Tetragonal Ta2MnOs from first principles

Ta2MnOs was derived from Ta2MnRu (P4/mmm) by replacing Ru by Os.

Method
We optimised the atoms and lattice with plane-wave PBEsol in VASP, keeping the symmetry. We then ran LDA (GPAW) on the result. For comparison we relaxed it with the machine-learned potential PET-OMat-S and r2SCAN (VASP).

Computing times, on virtual CPUs of a shared Intel Xeon server
Method | k-points | One run
PBEsol (VASP) | 12×12×6 | not given
LDA (GPAW) | 12×12×6 | 3.6 min on 2 CPUs
r2SCAN (VASP) | 12×12×6 | not given
PET-OMat-S | n/a | under 1 s on 1 CPU
One run is the wall time to compute the 4-atom cell from scratch, at fixed geometry with those k-points, plus any analysis of its bands, orbitals and charges, which differs between methods.

The formation energy's elemental references include antiferromagnetic fcc Mn. The Fermi velocity is from interpolated bands, which at times puts it 10 to 20% too low. The density of states is a broadened average over interpolated bands, and can be 20% or more from the value at the Fermi level itself. The spins were started parallel, and another order may lie lower.

Structure
The crystal is tetragonal (P4/mmm). Its primitive cell in fractional coordinates:
a, b, c = 3.075, 3.075, 6.267 Å; α, β, γ = 90°, 90°, 90°
Mn 0.5 0.5 0
Os 0.5 0.5 0.5
Ta 0 0 0.2356
Ta 0 0 0.7644

Properties
Formation energy (eV/atom): PBEsol gives −0.278, PET-OMat-S gives −0.302, r2SCAN gives −0.253
Spin moment per atom (μB): PBEsol gives 0.06, r2SCAN gives 0.00, LDA gives 0.04
Volume per atom (Å³): PBEsol gives 14.82, PET-OMat-S gives 15.32, r2SCAN gives 15.06
Bulk modulus (GPa): PET-OMat-S gives 253
Density of states at E_F (states/eV per atom): PBEsol gives 0.76, r2SCAN gives 0.58, LDA gives 0.85
Mean Fermi velocity (10⁵ m/s): PBEsol gives 3.2, r2SCAN gives 3.5, LDA gives 3.0

It has no band gap in PBEsol, and the states at the Fermi level are mainly Mn d and Ta d. RPA@PBEsol in the program VASP has no result, as its orbitals don't keep the cell's spin state.

Stability
At 0 K, PET-OMat-S finds no imaginary vibration in a supercell of 16 atoms.